Crystal record: MgHfSiO5 (C2/c)

MgHfSiO5 was modelled from CaHfSiO5 (C2/c) by replacing Ca by Mg.

How was it computed?
Structure relaxed by r2SCAN in our DFT code. Also run on that structure: the hybrid HSE06 (VASP). Relaxed separately: PBEsol (our DFT code).

Computing times, on virtual CPUs of a shared AMD EPYC server
Method | k-points | One run
r2SCAN (our DFT code) | 5×5×4 | 79 s on 1 CPU
PBEsol (our DFT code) | 5×5×4 | 43 s on 1 CPU
r2SCAN+D3(BJ)-ATM (our DFT code) | 5×5×4 | 42 s on 1 CPU
DD-RSH-CAM (our DFT code) | 3×3×2 | 74 s on 1 CPU
HSE06 (VASP) | 3×3×2 | not given
HSE06+BSE (VASP) | 4×4×3 | not given
One run is the wall time to compute the 16-atom cell from scratch, at fixed geometry with those k-points, plus any analysis of its bands, orbitals and charges, which differs between methods. One run of DD-RSH-CAM (our DFT code) leaves out the run for its permittivity. The time of a method with +BSE in its name includes its semilocal bands and screening, but not the run whose gap it borrows.

A machine-learned potential finds that this structure, once disturbed, distorts and gains at least 27 meV per atom.

Where are the atoms?
The crystal is monoclinic (C2/c). Its primitive cell in fractional coordinates:
a, b, c = 5.598, 5.598, 7.434 Å; α, β, γ = 108.76°, 108.76°, 94.93°
O 0.9093 0.0907 0.75
O 0.0907 0.9093 0.25
O 0.769 0.2634 0.0762
O 0.231 0.7366 0.9238
O 0.7366 0.231 0.4238
O 0.2634 0.769 0.5762
O 0.6964 0.6738 0.3517
O 0.3036 0.3262 0.6483
O 0.3262 0.3036 0.1483
O 0.6738 0.6964 0.8517
Si 0.3568 0.6432 0.75
Si 0.6432 0.3568 0.25
Mg 0.6788 0.3212 0.75
Mg 0.3212 0.6788 0.25
Hf 0 0 0.5
Hf 0 0 0

What does the calculation predict?
Property | r2SCAN | HSE06 | PBEsol
Band gap (eV) | 5.00 | 6.09 | 4.25
Formation energy (eV/atom) | −3.257 | n/a | −3.051
Volume per atom (Å³) | 12.76 | n/a | 12.78
Harmonic-mean electron mass (m_e) | 0.484 | n/a | 0.468

In r2SCAN the gap is indirect; the valence edge is mainly O p; the conduction edge is mainly Mg s and O s. The hybrid DD-RSH-CAM in our DFT code disagrees on the band gap, giving 8.16 eV. Excitons were added by the Bethe-Salpeter equation (HSE06+BSE, in VASP), on PBEsol bands moved rigidly to the gap of HSE06. The equation's k-mesh and limited bands can put its refractive index 5% off, or 10% near the absorption edge. HSE06's gap is often 1 to 3 eV too narrow in a wide-gap crystal, and about 1 eV in a thin film, which puts the excitons too low by as much, and an index up to 15% too high. In HSE06+BSE, the mean refractive index at 589 nm is 1.86.

What is known of its stability?
At 0 K, r2SCAN finds it unstable, with imaginary vibration at the zone centre (down to 171i cm⁻¹).